Crystal record: TaMoS3Se (Cm)

The starting structure is that of MoS2 (R3m), with 1/4 of the S replaced by Se and 1/2 of the Mo replaced by Ta in one ordered arrangement.

How was it computed?
We optimised the atoms and lattice with plane-wave r2SCAN+D3(BJ) in our DFT code, keeping the symmetry. We then ran the hybrid HSE06+D3(BJ) (our DFT code) and the hybrid HISS (our DFT code) on the result. For comparison we relaxed it with rVV10 (our DFT code).

Computing times, on virtual CPUs of a shared AMD EPYC server
Method | k-points | One run
r2SCAN+D3(BJ) (our DFT code) | 11×7×11 | 3.2 min on 1 CPU
r2SCAN+D3(BJ) (VASP) | 11×7×11 | not given
rVV10 (our DFT code) | 11×7×11 | 97 s on 1 CPU
MVS (VASP) | 11×7×11 | not given
r2SCAN (our DFT code) | 11×7×11 | 2.4 min on 1 CPU
HISS (our DFT code) | 10×7×10 | 4.7 min on 8 CPUs
HSE06+D3(BJ) (our DFT code) | 10×7×10 | 5 min on 8 CPUs
One run is the wall time to compute the 6-atom cell from scratch, at fixed geometry with those k-points, plus any analysis of its bands, orbitals and charges, which differs between methods.

The formation energy's elemental references include the S8 molecule. HSE06+D3(BJ) tends to make a metal's bands too wide and its moments too large, so a GGA is often nearer to measurement. HISS tends to make a metal's bands too wide and its moments too large, so a GGA is often nearer to measurement. HISS is a doubly range-separated hybrid on PBE, with exact exchange only at middle range. The density of states is a broadened average over interpolated bands, and can be 20% or more from the value at the Fermi level itself. The k-mesh alone can make changes of about 3% in the density of states, so its trend here is hardly resolved.

Where are the atoms?
Monoclinic, Cm (No. 8), with a = 12.385 Å, b = 3.289 Å, c = 5.700 Å, β = 98.4°
S 2a (0.1255, 0, 0.370), 2a (0.3785, 0, 0.798), 2a (0.6279, 0, 0.878)
Se 2a (0.8635, 0, 0.286)
Mo 2a (0.0031, 0, 0.999)
Ta 2a (0.5034, 0, 0.503)

What is known of its stability?
At 0 K, rVV10 finds no imaginary vibration at the zone centre.

What does the calculation predict?
Property | Method and value
Formation energy (eV/atom) | r2SCAN+D3(BJ) gives −1.075, rVV10 gives −0.949
Volume per atom (Å³) | r2SCAN+D3(BJ) gives 19.14, rVV10 gives 19.83
Bulk modulus (GPa) | rVV10 gives 54
Density of states at E_F (states/eV per atom) | r2SCAN+D3(BJ) gives 0.48, HSE06+D3(BJ) gives 0.33, rVV10 gives 0.55, HISS gives 0.31
Shear modulus (GPa) | rVV10 gives 32
Highest phonon at Γ (cm⁻¹) | rVV10 gives 373

It has no band gap in r2SCAN+D3(BJ), and the states at the Fermi level are mainly Mo d and Ta d. It has none in HISS or HSE06+D3(BJ) either.